Relaxed structures: Na2TaNbO6

A uniaxial stress strained Na2TaNbO6 along [110]. Positive strain is tensile. The atoms and the rest of the lattice relaxed, so that the only stress is the imposed one.

Na2TaNbO6 (P4/mmm), +1.2% uniaxial strain along [110], relaxed in LDA:
{"group": "Cmmm", "cell": {"a": 5.5, "b": 5.603, "c": 7.824}, "sites": [["Na", "4l", 0, 0.5, 0.2481], ["Nb", "2a", 0, 0, 0], ["O", "4e", 0.25, 0.25, 0], ["O", "4f", 0.25, 0.25, 0.5], ["O", "4k", 0, 0, 0.2498], ["Ta", "2d", 0, 0, 0.5]]}

Na2TaNbO6 (P4/mmm), +2.4% uniaxial strain along [110], relaxed in LDA:
{"group": "Cmmm", "cell": {"a": 5.464, "b": 5.669, "c": 7.818}, "sites": [["Na", "4l", 0, 0.5, 0.248], ["Nb", "2a", 0, 0, 0], ["O", "4e", 0.25, 0.25, 0], ["O", "4f", 0.25, 0.25, 0.5], ["O", "4k", 0, 0, 0.2498], ["Ta", "2d", 0, 0, 0.5]]}

Na2TaNbO6 (P4/mmm), +3.6% uniaxial strain along [110], relaxed in LDA:
{"group": "Cmmm", "cell": {"a": 5.43, "b": 5.735, "c": 7.811}, "sites": [["Na", "4l", 0, 0.5, 0.2479], ["Nb", "2a", 0, 0, 0], ["O", "4e", 0.25, 0.25, 0], ["O", "4f", 0.25, 0.25, 0.5], ["O", "4k", 0, 0, 0.2498], ["Ta", "2d", 0, 0, 0.5]]}

Na2TaNbO6 (P4/mmm), +3.6% uniaxial strain along [110], other dimensions held, relaxed in LDA:
{"group": "Cmmm", "cell": {"a": 5.536, "b": 5.735, "c": 7.83}, "sites": [["Na", "4l", 0, 0.5, 0.2479], ["Nb", "2a", 0, 0, 0], ["O", "4e", 0.25, 0.25, 0], ["O", "4f", 0.25, 0.25, 0.5], ["O", "4k", 0, 0, 0.2498], ["Ta", "2d", 0, 0, 0.5]]}
